Trigonal Cr7HgO12 from first principles

The starting structure is that of Mn7CdO12 (R-3), with Mn replaced by Cr, and Cd replaced by Hg.

VASP relaxed the atoms and the lattice in PBE+U, with PBE PAW potentials (O, Cr_pv, Hg), a 520 eV cutoff, Gaussian smearing of 0.05 eV, U = 3.7 eV on Cr d and 4×4×4 k-points along the computed cell's own vectors. r2SCAN was run once at that geometry, with no U, from the same starting spins. Its potential for Cr has the 3p shell in the core. The spins are collinear and spin–orbit coupling is left out, so no moment has an orbital part. An atom's moment is the part within a sphere round it, so the atoms' moments needn't add up to the cell's. In a test, such moments on V to Ni lay typically 0.2 to 0.4 μB from measured ordered moments. In a test, a search of spin orders like the one below ended with antiparallel spins for three in four known antiferromagnets, and with parallel ones for seven in eight ferromagnets.

Computing times, on virtual CPUs of a shared server
Method | k-points | Work | Runs | Total CPU time
PBE+U (VASP) | 4×4×4 | 1 cell of 20 atoms, relaxed | 5 | 2.1 h
r2SCAN (VASP) | 4×4×4 | 1 cell of 20 atoms, fixed geometry | 1 | 25 min
A total includes any relaxation, mostly from another method's geometry, and further runs for band edges, spin states, other properties or references, whose cells and meshes can differ.

In a metal, r2SCAN tends to overstate moments. The PBE+U formation energy is against the pure elements, each relaxed by the same method but with no U on Cr. It includes the fitted corrections of Wang et al. (2021) that the Materials Project uses: −0.687 eV for each O and −1.999 eV for each Cr. In a test on known compounds, such values lay typically 0.05 eV per atom from measured enthalpies, and over 0.18 in one case of ten. It doesn't show whether the crystal is stable against other compounds.

The crystal is trigonal, R-3 (No. 148, hexagonal axes), with a = 10.371 Å, c = 6.678 Å. These and the sites are of the conventional cell, and the computed one has 20 atoms.

Element | Site | Position | Spin moment in PBE+U (μB) | Spin moment in r2SCAN (μB)
O | 18f | 0.0513, 0.3121, 0.0828 | −0.10 | −0.08
O | 18f | 0.1472, 0.1392, 0.2970 | −0.13 | −0.06
Cr | 9e | 0, 1/2, 0 | 2.98 | 2.90
Cr | 9d | 0, 1/2, 1/2 | 2.95 | 2.86
Cr | 3b | 0, 0, 1/2 | 2.94 | 2.85
Hg | 3a | 0, 0, 0 | 0.05 | 0.09

Net spin moment of the 20-atom cell: PBE+U gives 20.00 μB, r2SCAN gives 20.00 μB
Formation energy: PBE+U gives −1.978 eV/atom
Volume: PBE+U gives 10.37 Å³ per atom

In PBE+U the state given has parallel spins, and no gap or one of under 0.1 eV. Its spins started with sizes of 4 μB on Cr. The crystal was first relaxed from a start with parallel spins, and two other patterns of signs were then tried at that geometry. The first state is the one given. The nearest other had antiparallel spins that don't cancel, with a net moment of 2.53 μB for this cell, and lay 44 meV per atom of Cr above it. An order that wasn't tried may lie lower. The relaxation kept the symmetry of the atoms and their starting spins. Any distortions of under 0.02 Å were then averaged out.